Crystal record: Sr2ZrTaO6 (I4/m)

This crystal was modelled from SrRuO3 (I4/mcm) by replacing 50% of the Ru by Zr in an ordered pattern, then replacing Ru by Ta.

Our DFT code relaxed the cell in r2SCAN, with our DFT code's soft PAW datasets, plane waves to 500 eV, Gaussian smearing of 0.1 eV. A copy was also relaxed with PBEsol (our DFT code) and the machine-learned potential SevenNet-0.

Computing times, on virtual CPUs of a shared AMD EPYC server
Method | k-points | One run
r2SCAN (our DFT code) | 8×8×8 | 87 s on 1 CPU
r2SCAN (VASP) | 8×8×8 | not given
PBEsol (our DFT code) | 8×8×8 | 50 s on 1 CPU
TM (VASP) | 8×8×8 | not given
r2SCAN (our DFT code, second run) | 8×8×8 | 52 s on 1 CPU
SevenNet-0 | n/a | under 1 s on 1 CPU
One run is the wall time to compute the 10-atom cell from scratch, at fixed geometry with those k-points, plus any analysis of its bands, orbitals and charges, which differs between methods.

The density of states is a broadened average over interpolated bands, and can be 20% or more from the value at the Fermi level itself.

The crystal is tetragonal (I4/m). Its primitive cell in fractional coordinates:
a, b, c = 5.775, 5.775, 5.775 Å; α, β, γ = 120.55°, 120.55°, 89.04°
O 0.2555 0.2555 0
O 0.7445 0.7445 0
O 0.7 0.2117 0.9117
O 0.3 0.7883 0.0883
O 0.2117 0.3 0.5118
O 0.7883 0.7 0.4882
Sr 0.75 0.25 0.5
Sr 0.25 0.75 0.5
Zr 0 0 0
Ta 0.5 0.5 0

Method | Formation energy (eV/atom) | Volume per atom (Å³) | Density of states at E_F (states/eV per atom) | Highest phonon at Γ (cm⁻¹)
r2SCAN | −3.349 | 13.51 | 0.22 | n/a
PBEsol | −3.159 | 13.32 | 0.21 | 777
SevenNet-0 | −3.070 | 13.92 | n/a | 665

It has no band gap in r2SCAN, and the states at the Fermi level are mainly Ta d and Zr d. The hybrid HSE06 in our DFT code has no result, as its electronic state failed the program's own checks.

At 0 K, PBEsol finds it unstable, with imaginary vibration at the zone centre (down to 49i cm⁻¹).